Relaxed structures: HfZrTiN3

One point defect at a time was put into HfZrTiN3: Ti vacancy; Hf-on-Ti antisite; Hf vacancy. The perfect cell has 30 atoms. Its lattice was held, and the atoms relaxed.

A neutral Ti vacancy in HfZrTiN3 (I4mm), 30-atom cell, relaxed in PBEsol (VASP):
{"group": "I4", "cell": {"a": 7.022, "c": 13.322}, "sites": [["Hf", "2a", 0, 0, 0.925], ["Hf", "8c", 0.0983, 0.2966, 0.4264], ["N", "2a", 0, 0, 0.0918], ["N", "2a", 0, 0, 0.4378], ["N", "2a", 0, 0, 0.7685], ["N", "8c", 0.0991, 0.2999, 0.6011], ["N", "8c", 0.0997, 0.2999, 0.9303], ["N", "8c", 0.1037, 0.3137, 0.2688], ["Ti", "8c", 0.1168, 0.3068, 0.7659], ["Zr", "2a", 0, 0, 0.6093], ["Zr", "8c", 0.0984, 0.2968, 0.1082]]}

A neutral Hf-on-Ti antisite in HfZrTiN3 (I4mm), 30-atom cell, relaxed in PBEsol (VASP):
{"group": "I4", "cell": {"a": 7.022, "c": 13.322}, "sites": [["Hf", "2a", 0, 0, 0.2656], ["Hf", "2a", 0, 0, 0.9296], ["Hf", "8c", 0.1008, 0.302, 0.43], ["N", "2a", 0, 0, 0.0985], ["N", "2a", 0, 0, 0.4323], ["N", "2a", 0, 0, 0.7695], ["N", "8c", 0.1, 0.3024, 0.2695], ["N", "8c", 0.1001, 0.2996, 0.9303], ["N", "8c", 0.1002, 0.2995, 0.6], ["Ti", "8c", 0.0939, 0.2962, 0.7645], ["Zr", "2a", 0, 0, 0.6057], ["Zr", "8c", 0.1005, 0.3018, 0.1053]]}

A neutral Hf vacancy in HfZrTiN3 (I4mm), 30-atom cell, relaxed in PBEsol (VASP):
{"group": "I4", "cell": {"a": 7.022, "c": 13.322}, "sites": [["Hf", "8c", 0.1183, 0.3055, 0.0274], ["N", "2a", 0, 0, 0.0291], ["N", "2a", 0, 0, 0.3671], ["N", "2a", 0, 0, 0.7118], ["N", "8c", 0.1, 0.2997, 0.2005], ["N", "8c", 0.1025, 0.3146, 0.5299], ["N", "8c", 0.1025, 0.297, 0.8683], ["Ti", "2a", 0, 0, 0.8707], ["Ti", "8c", 0.0885, 0.2817, 0.3683], ["Zr", "2a", 0, 0, 0.1975], ["Zr", "8c", 0.0986, 0.2964, 0.7043]]}
